Relaxed structures: Ni2In3

Films of Ni2In3 with (0001) faces were cut to different thicknesses. Each has the bulk's composition, and bare surfaces. The in-plane lattice was held at the bulk's, and all atoms relaxed.

The (0001) surface of Ni2In3 (P-3m1), 5.4 Å film, relaxed in PBE (VASP):
5
Lattice="4.4326 0 0 -2.2163 3.8387 0 0 0 16.7928" pbc="T T F"
In 2.216 1.28 6.5
Ni 0 2.559 7.576
In 0 0 8.396
Ni 2.216 1.28 9.217
In 0 2.559 10.293

The (0001) surface of Ni2In3 (P-3m1), 10.7 Å film, relaxed in PBE (VASP):
10
Lattice="4.4326 0 0 -2.2163 3.8387 0 0 0 22.1481" pbc="T T F"
In 2.216 1.28 6.502
Ni 0 2.559 7.613
In 0 0 8.325
Ni 2.216 1.28 9.225
In 0 2.559 10.246
In 2.216 1.28 11.902
Ni 0 2.559 12.923
In 0 0 13.823
Ni 2.216 1.28 14.535
In 0 2.559 15.646

The (0001) surface of Ni2In3 (P-3m1), 16.1 Å film, relaxed in PBE (VASP):
15
Lattice="4.4326 0 0 -2.2163 3.8387 0 0 0 27.5034" pbc="T T F"
In 2.216 1.28 6.473
Ni 0 2.559 7.573
In 0 0 8.319
Ni 2.216 1.28 9.198
In 0 2.559 10.251
In 2.216 1.28 11.86
Ni 0 2.559 12.999
In 0 0 13.752
Ni 2.216 1.28 14.504
In 0 2.559 15.644
In 2.216 1.28 17.253
Ni 0 2.559 18.305
In 0 0 19.184
Ni 2.216 1.28 19.931
In 0 2.559 21.03
